Trigonal Pb2TeCl2 from first principles

This crystal was derived from Sr2TeCl2 (P-3m1) by replacing Sr by Pb.

Method
VASP relaxed the cell in r2SCAN, with PBE PAW potentials (Cl, Te, Pb_d), a 520 eV cutoff, Gaussian smearing of 0.02 eV. A copy was also relaxed with PBEsol (VASP).

Computing times, on virtual CPUs of a shared Intel Xeon server
Method | k-points | One run
r2SCAN (VASP) | 6×6×3 | not given
PBEsol (VASP) | 6×6×3 | not given
GLLB-SC (GPAW) | 6×6×3 | 40 s on 2 CPUs
TASK (GPAW) | 6×6×3 | 74 s on 2 CPUs
HSE06 (VASP) | 3×3×2 | not given
HSEsol (VASP) | 3×3×2 | not given
One run is the wall time to compute the 5-atom cell from scratch, at fixed geometry with those k-points, plus any analysis of its bands, orbitals and charges, which differs between methods.

Spin-orbit coupling is left out of the properties listed below, though the crystal holds Pb and Te. For the thermal conductivity, force constants were fitted to randomly displaced supercells, with k-meshes of their own, for the phonons' Boltzmann equation with three-phonon, four-phonon and isotope scattering. The crystal is perfect, ordered and at its 0 K volume, and conduction and scattering by electrons are left out. With PBEsol, half of about 90 measured crystals came within a fifth and nine in ten within a factor of 1.7, not counting the softest and most anharmonic, for which no value is given. Heat that tunnels between modes is added, by Wigner's formula. Where vibrations are sensitive to thermal motion, as here, PBEsol has typically come out a sixth too low.

Properties
Property | Method and value
Band gap (eV) | r2SCAN gives 1.82, PBEsol gives 1.32
Formation energy (eV/atom) | r2SCAN gives −0.991, PBEsol gives −0.821
Volume per atom (Å³) | r2SCAN gives 31.67, PBEsol gives 30.37
Mean lattice thermal conductivity at 300 K (W/(m K)) | PBEsol gives 0.65

In r2SCAN the gap is direct; the valence edge is mainly Te p; the conduction edge is mainly Pb p. GLLB-SC in the program GPAW disagrees on the band gap, giving 2.66 eV. TASK in the program GPAW disagrees on the band gap, giving 2.56 eV. The machine-learned potential PET-OMat-S has no result, as it relaxes the crystal to another structure.

Stability
At 0 K, r2SCAN finds no imaginary vibration at the zone centre.

Structure
The crystal is trigonal (P-3m1). Its primitive cell in JSON:
{"lattice_angstrom": [[4.6587, 0.0, 0.0], [-2.3294, 4.0346, 0.0], [0.0, 0.0, 8.4253]], "species": ["Cl", "Cl", "Pb", "Pb", "Te"], "fractional": [[0.3333, 0.6667, 0.6317], [0.6667, 0.3333, 0.3683], [0.3333, 0.6667, 0.2253], [0.6667, 0.3333, 0.7747], [0.0, 0.0, 0.0]]}